Relaxed structures: ZnN

In ZnN, a fraction x of the Zn atoms was replaced by Ga. Every composition used one cell of 8 atoms with 4 of these sites, and the atoms and the lattice relaxed.

ZnN (F-43m), relaxed in PBEsol (our DFT code):
{"group": "F-43m", "cell": {"a": 4.509}, "sites": [["N", "4d", 0.25, 0.25, 0.75], ["Zn", "4a", 0, 0, 0]]}

ZnN (F-43m), relaxed in rVV10 (VASP):
{"group": "F-43m", "cell": {"a": 4.609}, "sites": [["N", "4d", 0.25, 0.25, 0.75], ["Zn", "4a", 0, 0, 0]]}

Zn3GaN4 (P-43m), relaxed in PBEsol (our DFT code):
{"group": "P-43m", "cell": {"a": 4.515}, "sites": [["Ga", "1a", 0, 0, 0], ["N", "4e", 0.2454, 0.2454, 0.7546], ["Zn", "3c", 0, 0.5, 0.5]]}

Zn3GaN4 (P-43m), relaxed in BEEF-vdW (VASP):
{"group": "P-43m", "cell": {"a": 4.62}, "sites": [["Ga", "1a", 0, 0, 0], ["N", "4e", 0.2435, 0.2435, 0.7565], ["Zn", "3c", 0, 0.5, 0.5]]}

Zn3GaN4 (P-43m), relaxed in HSE06 (our DFT code):
{"group": "P-43m", "cell": {"a": 4.552}, "sites": [["Ga", "1a", 0, 0, 0], ["N", "4e", 0.2427, 0.2427, 0.7573], ["Zn", "3c", 0, 0.5, 0.5]]}

ZnGaN2 (P-4m2), relaxed in r2SCAN (our DFT code):
{"group": "P-4m2", "cell": {"a": 3.135, "c": 4.701}, "sites": [["Ga", "1a", 0, 0, 0], ["N", "2g", 0, 0.5, 0.239], ["Zn", "1c", 0.5, 0.5, 0.5]]}

ZnGaN2 (P-4m2), relaxed in PBEsol (our DFT code):
{"group": "P-4m2", "cell": {"a": 3.133, "c": 4.683}, "sites": [["Ga", "1a", 0, 0, 0], ["N", "2g", 0, 0.5, 0.2404], ["Zn", "1c", 0.5, 0.5, 0.5]]}

ZnGaN2 (P-4m2), relaxed in rVV10 (VASP):
{"group": "P-4m2", "cell": {"a": 3.196, "c": 4.776}, "sites": [["Ga", "1a", 0, 0, 0], ["N", "2g", 0, 0.5, 0.2392], ["Zn", "1c", 0.5, 0.5, 0.5]]}

ZnGaN2 (P-4m2), relaxed in BEEF-vdW (VASP):
{"group": "P-4m2", "cell": {"a": 3.193, "c": 4.789}, "sites": [["Ga", "1a", 0, 0, 0], ["N", "2g", 0, 0.5, 0.2371], ["Zn", "1c", 0.5, 0.5, 0.5]]}

ZnGaN2 (P-4m2), relaxed in HSE06 (our DFT code):
{"group": "P-4m2", "cell": {"a": 3.109, "c": 4.835}, "sites": [["Ga", "1a", 0, 0, 0], ["N", "2g", 0, 0.5, 0.2354], ["Zn", "1c", 0.5, 0.5, 0.5]]}

ZnGa3N4 (P-43m), relaxed in r2SCAN (our DFT code):
{"group": "P-43m", "cell": {"a": 4.512}, "sites": [["Ga", "3d", 0, 0, 0.5], ["N", "4e", 0.2449, 0.2449, 0.2449], ["Zn", "1b", 0.5, 0.5, 0.5]]}

ZnGa3N4 (P-43m), relaxed in PBEsol (our DFT code):
{"group": "P-43m", "cell": {"a": 4.508}, "sites": [["Ga", "3d", 0, 0, 0.5], ["N", "4e", 0.2455, 0.2455, 0.2455], ["Zn", "1b", 0.5, 0.5, 0.5]]}

ZnGa3N4 (P-43m), relaxed in BEEF-vdW (VASP):
{"group": "P-43m", "cell": {"a": 4.586}, "sites": [["Ga", "3d", 0, 0, 0.5], ["N", "4e", 0.2442, 0.2442, 0.2442], ["Zn", "1b", 0.5, 0.5, 0.5]]}

ZnGa3N4 (P-43m), relaxed in HSE06 (our DFT code):
{"group": "P-43m", "cell": {"a": 4.519}, "sites": [["Ga", "3d", 0, 0, 0.5], ["N", "4e", 0.2441, 0.2441, 0.2441], ["Zn", "1b", 0.5, 0.5, 0.5]]}
